Relaxed structures: Ba3Ca

Films of Ba3Ca with (110) faces were cut to different thicknesses. Each has the bulk's composition, and bare surfaces. The in-plane lattice was held at the bulk's, and all atoms relaxed.

Ba3Ca (P4/mmm), relaxed in r2SCAN+SOC:
{"group": "P4/mmm", "cell": {"a": 5.02, "c": 9.456}, "sites": [["Ba", "1a", 0, 0, 0], ["Ba", "2h", 0.5, 0.5, 0.2664], ["Ca", "1b", 0, 0, 0.5]]}

The (110) surface of Ba3Ca (P4/mmm), 6.8 Å film, relaxed in r2SCAN:
8
Lattice="9.4585 0 0 0 7.0999 0 0 0 16.3772" pbc="T T F"
Ba 2.433 0 6.356
Ba 7.026 0 6.356
Ba 0 3.55 6.552
Ca 4.729 3.55 6.862
Ca 4.729 0 9.515
Ba 0 0 9.825
Ba 2.433 3.55 10.021
Ba 7.026 3.55 10.021

The (110) surface of Ba3Ca (P4/mmm), 6.8 Å film, relaxed in PBEsol:
8
Lattice="9.3729 0 0 0 6.7543 0 0 0 16.3772" pbc="T T F"
Ba 2.415 0 6.39
Ba 6.957 0 6.39
Ba 0 3.377 6.634
Ca 4.686 3.377 6.901
Ca 4.686 0 9.476
Ba 0 0 9.743
Ba 2.415 3.377 9.987
Ba 6.957 3.377 9.987

The (110) surface of Ba3Ca (P4/mmm), 6.8 Å film, relaxed in r2SCAN+SOC:
8
Lattice="9.4575 0 0 0 7.0997 0 0 0 16.3772" pbc="T T F"
Ba 2.433 0 6.358
Ba 7.024 0 6.358
Ba 0 3.55 6.55
Ca 4.729 3.55 6.86
Ca 4.729 0 9.518
Ba 0 0 9.827
Ba 2.433 3.55 10.019
Ba 7.024 3.55 10.019

The (110) surface of Ba3Ca (P4/mmm), 10.1 Å film, relaxed in r2SCAN:
12
Lattice="9.4585 0 0 0 7.0999 0 0 0 19.7543" pbc="T T F"
Ba 0 3.55 6.252
Ba 2.48 0 6.462
Ba 6.979 0 6.462
Ca 4.729 3.55 6.652
Ba 0 0 9.877
Ca 4.729 0 9.877
Ba 2.383 3.55 9.877
Ba 7.075 3.55 9.877
Ca 4.729 3.55 13.102
Ba 2.48 0 13.293
Ba 6.979 0 13.293
Ba 0 3.55 13.503

The (110) surface of Ba3Ca (P4/mmm), 10.1 Å film, relaxed in PBEsol:
12
Lattice="9.3729 0 0 0 6.7543 0 0 0 19.7543" pbc="T T F"
Ba 0 3.377 6.394
Ba 2.459 0 6.586
Ba 6.913 0 6.586
Ca 4.686 3.377 6.781
Ba 0 0 9.877
Ca 4.686 0 9.877
Ba 2.342 3.377 9.877
Ba 7.031 3.377 9.877
Ca 4.686 3.377 12.973
Ba 2.459 0 13.169
Ba 6.913 0 13.169
Ba 0 3.377 13.36

The (110) surface of Ba3Ca (P4/mmm), 10.1 Å film, relaxed in r2SCAN+SOC:
12
Lattice="9.4575 0 0 0 7.0997 0 0 0 19.7543" pbc="T T F"
Ba 0 3.55 6.253
Ba 2.48 0 6.461
Ba 6.978 0 6.461
Ca 4.729 3.55 6.65
Ba 0 0 9.877
Ca 4.729 0 9.877
Ba 2.385 3.55 9.877
Ba 7.072 3.55 9.877
Ca 4.729 3.55 13.104
Ba 2.48 0 13.293
Ba 6.978 0 13.293
Ba 0 3.55 13.501

The (110) surface of Ba3Ca (P4/mmm), 13.5 Å film, relaxed in r2SCAN:
16
Lattice="9.4585 0 0 0 7.0999 0 0 0 23.1315" pbc="T T F"
Ba 2.477 0 6.2
Ba 6.981 0 6.2
Ba 0 3.55 6.358
Ca 4.729 3.55 6.663
Ba 0 0 9.627
Ca 4.729 0 9.561
Ba 2.463 3.55 9.947
Ba 6.995 3.55 9.947
Ba 2.463 0 13.185
Ba 6.995 0 13.185
Ba 0 3.55 13.504
Ca 4.729 3.55 13.571
Ca 4.729 0 16.469
Ba 0 0 16.773
Ba 2.477 3.55 16.931
Ba 6.981 3.55 16.931

The (110) surface of Ba3Ca (P4/mmm), 13.5 Å film, relaxed in PBEsol:
16
Lattice="9.3729 0 0 0 6.7543 0 0 0 23.1315" pbc="T T F"
Ba 2.466 0 6.437
Ba 6.907 0 6.437
Ba 0 3.377 6.57
Ca 4.686 3.377 6.85
Ba 0 0 9.736
Ca 4.686 0 9.701
Ba 2.433 3.377 9.997
Ba 6.94 3.377 9.997
Ba 2.433 0 13.135
Ba 6.94 0 13.135
Ba 0 3.377 13.396
Ca 4.686 3.377 13.43
Ca 4.686 0 16.282
Ba 0 0 16.562
Ba 2.466 3.377 16.695
Ba 6.907 3.377 16.695

The (110) surface of Ba3Ca (P4/mmm), 13.5 Å film, relaxed in r2SCAN+SOC:
16
Lattice="9.4575 0 0 0 7.0997 0 0 0 23.1315" pbc="T T F"
Ba 2.477 0 6.201
Ba 6.98 0 6.201
Ba 0 3.55 6.359
Ca 4.729 3.55 6.662
Ba 0 0 9.628
Ca 4.729 0 9.562
Ba 2.463 3.55 9.946
Ba 6.994 3.55 9.946
Ba 2.463 0 13.185
Ba 6.994 0 13.185
Ba 0 3.55 13.503
Ca 4.729 3.55 13.569
Ca 4.729 0 16.469
Ba 0 0 16.773
Ba 2.477 3.55 16.931
Ba 6.98 3.55 16.931

The (110) surface of Ba3Ca (P4/mmm), 16.9 Å film, relaxed in r2SCAN:
20
Lattice="9.4585 0 0 0 7.0999 0 0 0 26.5086" pbc="T T F"
Ba 0 3.55 6.195
Ba 2.486 0 6.256
Ba 6.972 0 6.256
Ca 4.729 3.55 6.496
Ba 0 0 9.683
Ca 4.729 0 9.663
Ba 2.463 3.55 9.751
Ba 6.996 3.55 9.751
Ba 2.501 0 13.254
Ba 6.957 0 13.254
Ba 0 3.55 13.254
Ca 4.729 3.55 13.254
Ba 0 0 16.825
Ca 4.729 0 16.846
Ba 2.463 3.55 16.758
Ba 6.996 3.55 16.758
Ca 4.729 3.55 20.012
Ba 2.486 0 20.252
Ba 6.972 0 20.252
Ba 0 3.55 20.314

The (110) surface of Ba3Ca (P4/mmm), 16.9 Å film, relaxed in PBEsol:
20
Lattice="9.3729 0 0 0 6.7543 0 0 0 26.5086" pbc="T T F"
Ba 2.465 0 6.529
Ba 6.908 0 6.529
Ba 0 3.377 6.512
Ca 4.686 3.377 6.793
Ba 0 0 9.837
Ca 4.686 0 9.819
Ba 2.428 3.377 9.919
Ba 6.945 3.377 9.919
Ba 2.48 0 13.254
Ba 6.893 0 13.254
Ba 0 3.377 13.254
Ca 4.686 3.377 13.254
Ba 2.428 3.377 16.59
Ba 6.945 3.377 16.59
Ba 0 0 16.672
Ca 4.686 0 16.69
Ca 4.686 3.377 19.716
Ba 2.465 0 19.98
Ba 6.908 0 19.98
Ba 0 3.377 19.997

The (110) surface of Ba3Ca (P4/mmm), 16.9 Å film, relaxed in r2SCAN+SOC:
20
Lattice="9.4575 0 0 0 7.0997 0 0 0 26.5086" pbc="T T F"
Ba 0 3.55 6.195
Ba 2.486 0 6.255
Ba 6.971 0 6.255
Ca 4.729 3.55 6.494
Ba 0 0 9.684
Ca 4.729 0 9.663
Ba 2.463 3.55 9.751
Ba 6.994 3.55 9.751
Ba 2.501 0 13.254
Ba 6.956 0 13.254
Ba 0 3.55 13.254
Ca 4.729 3.55 13.254
Ba 0 0 16.825
Ca 4.729 0 16.845
Ba 2.463 3.55 16.758
Ba 6.994 3.55 16.758
Ca 4.729 3.55 20.014
Ba 2.486 0 20.253
Ba 6.971 0 20.253
Ba 0 3.55 20.313
